Relaxed structures: Pb2SiGe3

A uniaxial stress strained Pb2SiGe3 along [001]. Positive strain is tensile. Indices refer to the conventional cell of the ordered crystal (Cm). The atoms and the rest of the lattice relaxed, so that the only stress is the imposed one.

Pb2SiGe3 (Cm), +1.2% uniaxial strain along [001], relaxed in PBEsol (GPAW):
{"group": "Cm", "cell": {"a": 14.172, "b": 4.248, "c": 6.151, "beta": 115.64}, "sites": [["Ge", "2a", 0.164, 0.5, 0.1679], ["Ge", "2a", 0.1661, 0, 0.9468], ["Ge", "2a", 0.323, 0.5, 0.5557], ["Pb", "2a", 0.0028, 0, 0.4974], ["Pb", "2a", 0.3333, 0, 0.8375], ["Si", "2a", 0.0109, 0.5, 0.2447]]}

Pb2SiGe3 (Cm), +2.4% uniaxial strain along [001], relaxed in PBEsol (GPAW):
{"group": "Cm", "cell": {"a": 14.171, "b": 4.228, "c": 6.224, "beta": 115.97}, "sites": [["Ge", "2a", 0.1639, 0.5, 0.168], ["Ge", "2a", 0.166, 0, 0.9467], ["Ge", "2a", 0.323, 0.5, 0.5554], ["Pb", "2a", 0.0029, 0, 0.4977], ["Pb", "2a", 0.3332, 0, 0.8377], ["Si", "2a", 0.0109, 0.5, 0.2445]]}

Pb2SiGe3 (Cm), +3.6% uniaxial strain along [001], relaxed in PBEsol (GPAW):
{"group": "Cm", "cell": {"a": 14.171, "b": 4.21, "c": 6.297, "beta": 116.31}, "sites": [["Ge", "2a", 0.1639, 0.5, 0.1682], ["Ge", "2a", 0.1659, 0, 0.9467], ["Ge", "2a", 0.3231, 0.5, 0.5551], ["Pb", "2a", 0.0031, 0, 0.498], ["Pb", "2a", 0.333, 0, 0.8378], ["Si", "2a", 0.0109, 0.5, 0.2442]]}

Pb2SiGe3 (Cm), +3.6% uniaxial strain along [001], other dimensions held, relaxed in PBEsol (GPAW):
{"group": "Cm", "cell": {"a": 14.27, "b": 4.269, "c": 6.297, "beta": 116.09}, "sites": [["Ge", "2a", 0.1639, 0.5, 0.1685], ["Ge", "2a", 0.1659, 0, 0.9471], ["Ge", "2a", 0.3231, 0.5, 0.5556], ["Pb", "2a", 0.0031, 0, 0.4972], ["Pb", "2a", 0.3331, 0, 0.8371], ["Si", "2a", 0.0109, 0.5, 0.2445]]}
